Relaxed structures: AcZnPO

One point defect at a time was put into AcZnPO: O interstitial; H interstitial. The perfect cell has 32 atoms. Its lattice was held, and the atoms relaxed.

AcZnPO (R-3m), relaxed in PBEsol:
{"group": "R-3m", "cell": {"a": 4.088, "c": 32.03}, "sites": [["Ac", "6c", 0, 0, 0.1166], ["O", "6c", 0, 0, 0.1948], ["P", "6c", 0, 0, 0.3827], ["Zn", "6c", 0, 0, 0.3048]]}

A neutral O interstitial in AcZnPO (R-3m), 32-atom cell, relaxed in PBEsol:
33
Lattice="8.1756 0 0 4.0878 -7.0803 0 -4.0878 2.3601 -10.6766" pbc="T T T"
Zn 1.987 -3.577 -9.83
Zn -0.06 -0.031 -9.83
Zn 6.122 -3.546 -9.715
Zn 3.937 -0.087 -9.699
P -2.215 1.081 -9.294
P -0.012 -2.367 -9.088
P 4.026 -2.439 -9.075
P 1.945 1.166 -9.075
O -1.912 1.256 -7.645
Ac 8.259 -4.694 -6.901
Ac 2.086 -1.156 -6.887
Ac 6.196 -1.121 -6.901
Ac 4.168 -4.674 -6.835
O 6.237 -3.479 -6.164
O 4.104 0.009 -6.197
O 2.11 -3.449 -6.144
O 0.112 0.012 -6.144
O 4.197 -4.657 -4.362
O 8.278 -4.676 -4.402
O 6.222 -1.113 -4.402
O 2.129 -1.131 -4.336
Ac 2.14 -3.494 -3.698
Ac 6.255 -3.469 -3.714
Ac 0.088 0.06 -3.698
Ac 4.191 0.06 -3.729
P 6.271 -5.783 -1.593
P 4.259 -2.298 -1.593
P 10.334 -5.834 -1.55
P 8.349 -2.26 -1.473
Zn 2.251 -1.061 -1.183
Zn 4.179 -4.668 -0.89
Zn 8.318 -4.656 -0.861
Zn 6.259 -1.089 -0.861

A neutral H interstitial in AcZnPO (R-3m), 32-atom cell, relaxed in PBEsol:
33
Lattice="8.1756 0 0 4.0878 -7.0803 0 -4.0878 2.3601 -10.6766" pbc="T T T"
Zn 2.032 -3.609 -9.721
Zn 6.163 -3.626 -9.693
Zn -0.012 -0.068 -9.704
Zn 4.082 -0.022 -9.693
P -0.007 -2.427 -9.061
P 4.07 -2.432 -9.114
P -2.052 1.116 -9.061
P 2.036 1.114 -9.067
Ac 4.088 -4.784 -6.922
Ac 8.176 -4.781 -6.909
Ac 2.042 -1.24 -6.922
Ac 6.117 -1.25 -6.926
O 2.049 -3.599 -6.216
O 6.132 -3.605 -6.202
O -0.012 -0.068 -6.229
O 4.085 -0.059 -6.202
O 4.094 -4.778 -4.418
O 8.177 -4.781 -4.398
O 6.102 -1.258 -4.412
O 2.05 -1.238 -4.418
Ac 2.056 -3.594 -3.713
Ac 6.136 -3.605 -3.699
Ac -0.012 -0.068 -3.743
Ac 4.087 -0.056 -3.699
H 7.263 -5.308 -1.69
P 10.303 -5.966 -1.557
P 8.213 -2.346 -1.557
P 5.949 -6.067 -1.505
P 4.115 -2.406 -1.536
Zn 4.053 -4.719 -0.852
Zn 2.081 -1.303 -0.852
Zn 6.147 -1.233 -0.855
Zn 8.663 -4.5 -0.746

A neutral H interstitial in AcZnPO (R-3m), 32-atom cell, relaxed in r2SCAN:
33
Lattice="8.2465 0 0 4.1233 -7.1417 0 -4.1233 2.3806 -10.8204" pbc="T T T"
Zn 2.049 -3.64 -9.857
Zn 6.219 -3.656 -9.831
Zn -0.008 -0.067 -9.841
Zn 4.12 -0.02 -9.831
P 4.109 -2.451 -9.256
P -0.006 -2.446 -9.196
P -2.068 1.125 -9.196
P 2.058 1.127 -9.203
Ac 4.126 -4.824 -7.01
Ac 8.248 -4.822 -6.996
Ac 6.173 -1.259 -7.013
Ac 2.062 -1.249 -7.01
O 2.068 -3.629 -6.301
O 6.187 -3.635 -6.286
O -0.01 -0.067 -6.31
O 4.122 -0.059 -6.286
O 4.13 -4.817 -4.48
O 8.248 -4.822 -4.458
O 6.157 -1.268 -4.472
O 2.07 -1.249 -4.48
Ac 2.076 -3.625 -3.772
Ac 6.191 -3.635 -3.756
Ac -0.009 -0.067 -3.797
Ac 4.125 -0.056 -3.756
H 7.302 -5.368 -1.678
P 10.39 -6.012 -1.563
P 8.288 -2.372 -1.563
P 5.997 -6.122 -1.517
P 4.15 -2.427 -1.542
Zn 4.086 -4.763 -0.859
Zn 2.095 -1.314 -0.859
Zn 6.201 -1.243 -0.862
Zn 8.722 -4.549 -0.764
